Relaxed structures: TaNbP2

In TaNbP2, one P atom in 16 (next to 1 Nb and 5 Ta) was replaced by O, Si or Sb. All runs used one cell of 32 atoms, in which the atoms and the lattice relaxed.

TaNbP2 (Pc), relaxed in HSE06:
{"group": "Pc", "cell": {"a": 4.693, "b": 9.385, "c": 6.139, "beta": 112.47}, "sites": [["Nb", "2a", 0.5017, 0.0627, 0.5012], ["Nb", "2a", 0.9985, 0.1877, 0.0006], ["P", "2a", 0.4166, 0.1872, 0.835], ["P", "2a", 0.418, 0.3121, 0.3339], ["P", "2a", 0.9156, 0.4373, 0.8331], ["P", "2a", 0.9189, 0.0622, 0.3359], ["Ta", "2a", 0.0018, 0.3128, 0.5], ["Ta", "2a", 0.4984, 0.4376, 0.9993]]}

O substituting for P (next to 1 Nb and 5 Ta) in TaNbP2 (Pc), 1 in 16, relaxed in r2SCAN:
32
Lattice="2.3433 0.0002 -5.6881 7.0246 0.0144 5.6859 -4.6985 -9.3697 -0.0047" pbc="T T T"
P -1.153 -6.419 -3.795
P 1.16 -4.114 -3.775
P 3.497 -1.771 -3.811
Nb -1.177 -8.781 -2.858
Ta 1.159 -6.42 -2.819
Ta 3.512 -4.103 -2.848
Nb 1.169 -1.768 -2.843
P -2.361 -7.609 -0.964
P 2.349 -2.932 -0.953
P 2.308 -7.586 -0.94
P 4.687 -5.258 -0.938
O -0.117 -5.157 -0.926
P 4.69 -0.561 -0.933
Nb -0.038 -7.552 -0.025
Nb 4.662 -7.596 -0.001
Ta -2.284 -5.275 -0.039
Ta 2.307 -5.251 -0.018
Ta 0.008 -3.015 -0.034
Ta 4.696 -2.924 0.003
Nb 2.35 -0.583 0.004
Nb 7.031 -0.58 0.013
P -1.169 -8.75 1.891
P 3.495 -8.769 1.905
P 1.141 -6.424 1.89
P 3.528 -4.108 1.886
P 5.853 -1.776 1.912
Nb 1.155 -8.774 2.848
Ta 3.508 -6.426 2.83
Nb 3.505 -1.755 2.837
Ta 5.87 -4.119 2.906
P 4.686 -2.918 4.747
P 7.023 -0.601 4.761

O substituting for P (next to 1 Nb and 5 Ta) in TaNbP2 (Pc), 1 in 16, relaxed in PBEsol:
32
Lattice="2.3302 0.0039 -5.6233 6.9856 0.0164 5.6213 -4.6781 -9.322 -0.0009" pbc="T T T"
P -1.157 -6.391 -3.756
P 3.478 -1.753 -3.765
P 1.153 -4.083 -3.735
Nb -1.177 -8.733 -2.824
Ta 1.134 -6.372 -2.765
Ta 3.491 -4.074 -2.816
Nb 1.162 -1.754 -2.814
P -2.359 -7.577 -0.948
P 2.293 -7.555 -0.917
O -0.066 -5.169 -0.919
P 4.651 -5.23 -0.917
P 2.341 -2.902 -0.94
P 4.665 -0.546 -0.918
Nb 4.629 -7.557 0.001
Nb -0.044 -7.497 -0.025
Ta -2.275 -5.251 -0.042
Ta 2.267 -5.221 -0.024
Ta 0.012 -3.002 -0.039
Ta 4.671 -2.902 0.003
Nb 2.337 -0.575 0.004
Nb 6.99 -0.575 0.012
P -1.17 -8.698 1.877
P 3.469 -8.723 1.891
P 1.125 -6.394 1.884
P 3.503 -4.081 1.865
P 5.82 -1.759 1.897
Nb 1.143 -8.729 2.82
Ta 3.48 -6.388 2.797
Nb 3.483 -1.738 2.803
Ta 5.837 -4.097 2.861
P 4.66 -2.901 4.691
P 6.984 -0.597 4.711

O substituting for P (next to 1 Nb and 5 Ta) in TaNbP2 (Pc), 1 in 16, relaxed in HSE06:
32
Lattice="2.3327 0.0036 -5.6513 6.9945 0.0171 5.6498 -4.6842 -9.3336 -0.0019" pbc="T T T"
P -1.158 -6.399 -3.772
P 1.154 -4.088 -3.753
P 3.482 -1.753 -3.784
Nb -1.18 -8.744 -2.837
Ta 1.14 -6.385 -2.78
Ta 3.493 -4.079 -2.828
Nb 1.162 -1.756 -2.827
P -2.357 -7.585 -0.953
P 2.298 -7.564 -0.924
O -0.073 -5.167 -0.927
P 4.658 -5.237 -0.925
P 2.34 -2.906 -0.947
P 4.67 -0.549 -0.927
Nb 4.636 -7.564 0.002
Nb -0.042 -7.518 -0.023
Ta -2.281 -5.257 -0.037
Ta 2.275 -5.229 -0.022
Ta 0.009 -2.998 -0.036
Ta 4.674 -2.906 0.003
Nb 2.34 -0.576 0.006
Nb 6.999 -0.575 0.013
P -1.171 -8.713 1.884
P 3.474 -8.734 1.895
P 1.126 -6.402 1.888
P 3.507 -4.086 1.874
P 5.827 -1.759 1.903
Nb 1.143 -8.737 2.832
Ta 3.486 -6.399 2.813
Nb 3.489 -1.743 2.819
Ta 5.842 -4.098 2.881
P 4.665 -2.902 4.715
P 6.994 -0.592 4.73

Si substituting for P (next to 1 Nb and 5 Ta) in TaNbP2 (Pc), 1 in 16, relaxed in r2SCAN:
32
Lattice="2.364 -0.0054 -5.7022 7.086 -0.0142 5.6997 -4.7055 -9.4387 0.0004" pbc="T T T"
P -1.157 -6.489 -3.781
P 1.184 -4.145 -3.809
P 3.541 -1.779 -3.789
Ta 1.219 -6.505 -2.871
Ta 3.543 -4.144 -2.854
Nb -1.155 -8.852 -2.836
Nb 1.172 -1.78 -2.844
Si 0.005 -5.32 -0.953
P 4.733 -5.324 -0.961
P -2.34 -7.659 -0.935
P 2.375 -7.679 -0.949
P 2.361 -2.969 -0.944
P 4.728 -0.611 -0.936
Nb 0.016 -7.701 0.01
Nb 4.738 -7.682 0.002
Ta -2.385 -5.303 0.006
Ta 2.394 -5.323 -0.004
Ta 4.735 -2.967 -0.005
Ta 0.009 -2.932 0.006
Nb 2.369 -0.599 0.006
Nb 7.095 -0.606 0.001
P -1.163 -8.864 1.918
P 3.569 -8.862 1.915
P 1.209 -6.494 1.888
P 3.54 -4.138 1.898
P 5.901 -1.777 1.902
Ta 5.896 -4.132 2.831
Nb 1.21 -8.857 2.858
Ta 3.57 -6.498 2.853
Nb 3.535 -1.784 2.859
P 4.735 -2.965 4.754
P 7.092 -0.6 4.763

Si substituting for P (next to 1 Nb and 5 Ta) in TaNbP2 (Pc), 1 in 16, relaxed in PBEsol:
32
Lattice="2.3514 -0.0035 -5.6329 7.0514 -0.0103 5.6318 -4.6876 -9.3939 0.0005" pbc="T T T"
P 1.174 -4.122 -3.757
P -1.156 -6.459 -3.729
P 3.523 -1.764 -3.738
Nb -1.155 -8.808 -2.805
Ta 1.21 -6.475 -2.841
Ta 3.522 -4.121 -2.823
Nb 1.165 -1.768 -2.813
P -2.331 -7.624 -0.918
P 2.36 -7.641 -0.933
Si 0.001 -5.295 -0.934
P 4.705 -5.296 -0.944
P 2.345 -2.95 -0.929
P 4.704 -0.603 -0.923
Nb 0.013 -7.668 0.008
Nb 4.711 -7.641 0
Ta -2.38 -5.277 0.005
Ta 2.381 -5.294 -0.005
Ta 0.006 -2.912 0.004
Ta 4.708 -2.948 -0.007
Nb 2.357 -0.594 0.002
Nb 7.06 -0.598 -0.002
P -1.16 -8.824 1.897
P 3.547 -8.818 1.894
P 1.199 -6.464 1.867
P 3.52 -4.113 1.88
P 5.871 -1.76 1.883
Nb 1.199 -8.812 2.82
Ta 3.548 -6.466 2.816
Ta 5.863 -4.106 2.793
Nb 3.518 -1.773 2.821
P 4.709 -2.945 4.7
P 7.058 -0.589 4.708

Si substituting for P (next to 1 Nb and 5 Ta) in TaNbP2 (Pc), 1 in 16, relaxed in HSE06:
32
Lattice="2.3549 -0.0045 -5.6597 7.0606 -0.0123 5.6581 -4.691 -9.4052 0.0003" pbc="T T T"
P -1.156 -6.47 -3.752
P 1.177 -4.126 -3.778
P 3.529 -1.765 -3.758
Ta 1.212 -6.483 -2.851
Nb -1.153 -8.82 -2.816
Ta 3.528 -4.127 -2.834
Nb 1.166 -1.771 -2.824
P 4.713 -5.306 -0.951
P 2.366 -7.655 -0.94
P -2.332 -7.637 -0.925
Si 0.003 -5.304 -0.941
P 2.35 -2.952 -0.938
P 4.711 -0.603 -0.93
Nb 0.013 -7.677 0.009
Nb 4.719 -7.654 0.002
Ta -2.38 -5.284 0.006
Ta 2.384 -5.302 -0.004
Ta 4.716 -2.952 -0.005
Ta 0.008 -2.917 0.005
Nb 2.361 -0.595 0.004
Nb 7.07 -0.601 0
P -1.159 -8.836 1.903
P 3.554 -8.833 1.901
P 1.201 -6.476 1.872
P 3.526 -4.117 1.887
P 5.881 -1.763 1.89
Nb 1.204 -8.825 2.836
Ta 3.555 -6.476 2.831
Ta 5.873 -4.115 2.81
Nb 3.522 -1.774 2.837
P 4.716 -2.947 4.718
P 7.068 -0.591 4.727

Sb substituting for P (next to 1 Nb and 5 Ta) in TaNbP2 (Pc), 1 in 16, relaxed in r2SCAN:
32
Lattice="2.3752 -0.0061 -5.7382 7.1256 -0.0194 5.7382 -4.7248 -9.482 0.0004" pbc="T T T"
P -1.164 -6.525 -3.804
P 1.179 -4.148 -3.845
P 3.559 -1.777 -3.784
Ta 1.282 -6.584 -2.968
Ta 3.55 -4.167 -2.875
Nb 1.174 -1.783 -2.856
Nb -1.157 -8.893 -2.841
P 2.399 -7.723 -0.968
P 4.76 -5.351 -0.991
Sb 0.01 -5.346 -0.955
P -2.351 -7.7 -0.918
P 2.371 -2.986 -0.933
P 4.746 -0.647 -0.944
Nb 0.033 -7.832 0.039
Nb 4.765 -7.715 0.003
Ta 2.497 -5.363 0.026
Ta -2.479 -5.315 0.037
Ta 4.758 -2.992 -0.007
Ta -0.001 -2.847 0.044
Nb 2.38 -0.61 0.01
Nb 7.136 -0.607 -0.001
P -1.162 -8.94 1.942
P 3.605 -8.908 1.931
P 1.258 -6.545 1.895
P 3.543 -4.154 1.92
P 5.926 -1.77 1.903
Ta 5.883 -4.105 2.781
Nb 1.23 -8.904 2.875
Ta 3.606 -6.539 2.879
Nb 3.555 -1.8 2.882
P 4.76 -2.974 4.781
P 7.141 -0.576 4.792

Sb substituting for P (next to 1 Nb and 5 Ta) in TaNbP2 (Pc), 1 in 16, relaxed in PBEsol:
32
Lattice="2.3635 -0.0063 -5.6659 7.0898 -0.0208 5.6657 -4.6996 -9.4341 0.001" pbc="T T T"
P 1.17 -4.126 -3.79
P -1.156 -6.493 -3.748
P 3.543 -1.765 -3.731
Ta 1.277 -6.552 -2.933
Nb -1.149 -8.847 -2.808
Ta 3.529 -4.146 -2.845
Nb 1.169 -1.772 -2.823
P 2.391 -7.687 -0.953
P 4.736 -5.328 -0.979
P -2.334 -7.664 -0.899
Sb 0.01 -5.321 -0.934
P 2.356 -2.97 -0.919
P 4.723 -0.645 -0.932
Nb 0.039 -7.797 0.035
Nb 4.745 -7.675 0.001
Ta -2.467 -5.287 0.034
Ta 2.486 -5.339 0.022
Ta 4.731 -2.98 -0.011
Ta -0.004 -2.83 0.04
Nb 2.368 -0.607 0.007
Nb 7.101 -0.604 -0.006
P -1.153 -8.9 1.92
P 3.589 -8.867 1.907
P 1.254 -6.518 1.872
P 3.524 -4.132 1.902
P 5.897 -1.758 1.879
Ta 5.853 -4.084 2.746
Nb 1.225 -8.859 2.834
Ta 3.591 -6.51 2.84
Nb 3.539 -1.794 2.842
P 4.735 -2.958 4.725
P 7.106 -0.568 4.732

Sb substituting for P (next to 1 Nb and 5 Ta) in TaNbP2 (Pc), 1 in 16, relaxed in HSE06:
32
Lattice="2.3649 -0.0064 -5.7009 7.0963 -0.021 5.7016 -4.7032 -9.441 0.0004" pbc="T T T"
P -1.159 -6.502 -3.779
P 1.172 -4.127 -3.818
P 3.546 -1.764 -3.757
Ta 1.276 -6.557 -2.947
Ta 3.534 -4.15 -2.859
Nb -1.149 -8.856 -2.823
Nb 1.169 -1.773 -2.838
P 2.392 -7.696 -0.959
P 4.739 -5.333 -0.983
P -2.337 -7.673 -0.909
Sb 0.011 -5.327 -0.945
P 2.361 -2.969 -0.928
P 4.728 -0.641 -0.939
Nb 0.035 -7.8 0.038
Nb 4.747 -7.685 0.003
Ta -2.467 -5.291 0.033
Ta 2.484 -5.341 0.024
Ta 4.737 -2.978 -0.007
Ta -0.001 -2.835 0.042
Nb 2.371 -0.607 0.009
Nb 7.106 -0.605 -0.002
P -1.153 -8.907 1.929
P 3.593 -8.876 1.919
P 1.254 -6.525 1.881
P 3.528 -4.133 1.911
P 5.904 -1.759 1.893
Ta 5.859 -4.09 2.767
Nb 1.227 -8.867 2.856
Ta 3.593 -6.514 2.86
Nb 3.54 -1.792 2.862
P 4.74 -2.957 4.751
P 7.113 -0.57 4.761
